Relaxed structures: Ni3S4

The amount of Fe in Ni3S4 was varied, by putting it in place of one Ni atom (4-fold site) in cells of 28 and 14 atoms. In each cell the atoms and the lattice relaxed.

Ni3S4 (Fd-3m), relaxed in optB86b-vdW (VASP):
{"group": "Fd-3m", "origin": 2, "cell": {"a": 9.406}, "sites": [["Ni", "8b", 0.125, 0.125, 0.625], ["Ni", "16c", 0, 0, 0], ["S", "32e", 0.0084, 0.0084, 0.2416]]}

Fe substituting for Ni (4-fold site) in Ni3S4 (Fd-3m), 8.33% Fe, relaxed in r2SCAN (VASP):
{"group": "P-4m2", "cell": {"a": 6.62, "c": 9.381}, "sites": [["Fe", "1b", 0.5, 0.5, 0], ["Ni", "1d", 0, 0, 0.5], ["Ni", "2g", 0, 0.5, 0.2499], ["Ni", "4j", 0, 0.2509, 0.8766], ["Ni", "4k", 0.2509, 0.5, 0.6264], ["S", "4j", 0, 0.2348, 0.1164], ["S", "4j", 0, 0.2672, 0.6356], ["S", "4k", 0.2405, 0.5, 0.8713], ["S", "4k", 0.2665, 0.5, 0.383]]}

Fe substituting for Ni (4-fold site) in Ni3S4 (Fd-3m), 8.33% Fe, relaxed in PBEsol (GPAW):
{"group": "P-4m2", "cell": {"a": 6.569, "c": 9.312}, "sites": [["Fe", "1b", 0.5, 0.5, 0], ["Ni", "1d", 0, 0, 0.5], ["Ni", "2g", 0, 0.5, 0.2501], ["Ni", "4j", 0, 0.2511, 0.8763], ["Ni", "4k", 0.2509, 0.5, 0.6263], ["S", "4j", 0, 0.2344, 0.116], ["S", "4j", 0, 0.2676, 0.6357], ["S", "4k", 0.2395, 0.5, 0.8705], ["S", "4k", 0.2671, 0.5, 0.3834]]}

Fe substituting for Ni (4-fold site) in Ni3S4 (Fd-3m), 8.33% Fe, relaxed in optB86b-vdW (VASP):
{"group": "P-4m2", "cell": {"a": 6.631, "c": 9.405}, "sites": [["Fe", "1b", 0.5, 0.5, 0], ["Ni", "1d", 0, 0, 0.5], ["Ni", "2g", 0, 0.5, 0.2498], ["Ni", "4j", 0, 0.251, 0.8766], ["Ni", "4k", 0.251, 0.5, 0.6264], ["S", "4j", 0, 0.2347, 0.1161], ["S", "4j", 0, 0.2673, 0.6358], ["S", "4k", 0.2406, 0.5, 0.8711], ["S", "4k", 0.2667, 0.5, 0.3832]]}
